Relaxed structures: Tl2Ga2Se3Te

A uniaxial stress strained Tl2Ga2Se3Te along [11-20]. Positive strain is tensile. The atoms and the rest of the lattice relaxed, so that the only stress is the imposed one.

Tl2Ga2Se3Te (P3m1), relaxed in PBE+D3(BJ) (VASP):
{"group": "P3m1", "cell": {"a": 4.023, "c": 16.343}, "sites": [["Ga", "1b", "1/3", "2/3", 0.4287], ["Ga", "1b", "1/3", "2/3", 0.5792], ["Se", "1a", 0, 0, 0.8194], ["Se", "1c", "2/3", "1/3", 0.3635], ["Se", "1c", "2/3", "1/3", 0.6435], ["Te", "1a", 0, 0, 0.1812], ["Tl", "1c", "2/3", "1/3", 0.0793], ["Tl", "1c", "2/3", "1/3", 0.9052]]}

Tl2Ga2Se3Te (P3m1), -2.4% uniaxial strain along [11-20], relaxed in PBE+D3(BJ) (VASP):
{"group": "Cm", "cell": {"a": 7.016, "b": 3.926, "c": 16.448, "beta": 90.0}, "sites": [["Ga", "2a", 0.1606, 0.5, 0.4294], ["Ga", "2a", 0.1607, 0.5, 0.5789], ["Se", "2a", 0.0085, 0, 0.8189], ["Se", "2a", 0.3296, 0, 0.3637], ["Se", "2a", 0.3297, 0, 0.6438], ["Te", "2a", 0.0069, 0, 0.1816], ["Tl", "2a", 0.3333, 0, 0.0784], ["Tl", "2a", 0.3374, 0, 0.9054]]}

Tl2Ga2Se3Te (P3m1), -1.2% uniaxial strain along [11-20], relaxed in PBE+D3(BJ) (VASP):
{"group": "Cm", "cell": {"a": 6.993, "b": 3.975, "c": 16.403, "beta": 90.01}, "sites": [["Ga", "2a", 0.1644, 0.5, 0.4291], ["Ga", "2a", 0.1644, 0.5, 0.5791], ["Se", "2a", 0.0037, 0, 0.8191], ["Se", "2a", 0.3321, 0, 0.3637], ["Se", "2a", 0.3322, 0, 0.6437], ["Te", "2a", 0.003, 0, 0.1815], ["Tl", "2a", 0.332, 0, 0.0787], ["Tl", "2a", 0.3348, 0, 0.9051]]}

Tl2Ga2Se3Te (P3m1), +1.2% uniaxial strain along [11-20], relaxed in PBE+D3(BJ) (VASP):
{"group": "Cm", "cell": {"a": 6.937, "b": 4.071, "c": 16.293, "beta": 90.0}, "sites": [["Ga", "2a", 0.331, 0, 0.5796], ["Ga", "2a", 0.3311, 0, 0.4285], ["Se", "2a", 0.0038, 0, 0.8194], ["Se", "2a", 0.1655, 0.5, 0.6435], ["Se", "2a", 0.1655, 0.5, 0.3636], ["Te", "2a", 0.0027, 0, 0.1812], ["Tl", "2a", 0.1655, 0.5, 0.0795], ["Tl", "2a", 0.1682, 0.5, 0.9048]]}

Tl2Ga2Se3Te (P3m1), +2.4% uniaxial strain along [11-20], relaxed in PBE+D3(BJ) (VASP):
{"group": "Cm", "cell": {"a": 6.91, "b": 4.119, "c": 16.239, "beta": 90.01}, "sites": [["Ga", "2a", 0.328, 0, 0.4199], ["Ga", "2a", 0.328, 0, 0.5716], ["Se", "2a", 0.0082, 0, 0.1809], ["Se", "2a", 0.1636, 0.5, 0.3563], ["Se", "2a", 0.1636, 0.5, 0.6362], ["Te", "2a", 0.006, 0, 0.8188], ["Tl", "2a", 0.1658, 0.5, 0.9204], ["Tl", "2a", 0.1701, 0.5, 0.0959]]}

Tl2Ga2Se3Te (P3m1), +2.4% uniaxial strain along [11-20], other dimensions held, relaxed in PBE+D3(BJ) (VASP):
{"group": "Cm", "cell": {"a": 6.968, "b": 4.119, "c": 16.335, "beta": 90.0}, "sites": [["Ga", "2a", 0.3305, 0, 0.4284], ["Ga", "2a", 0.3306, 0, 0.5795], ["Se", "2a", 0.0049, 0, 0.8206], ["Se", "2a", 0.1655, 0.5, 0.3646], ["Se", "2a", 0.1655, 0.5, 0.6425], ["Te", "2a", 0.0033, 0, 0.1801], ["Tl", "2a", 0.1648, 0.5, 0.0796], ["Tl", "2a", 0.1682, 0.5, 0.9048]]}
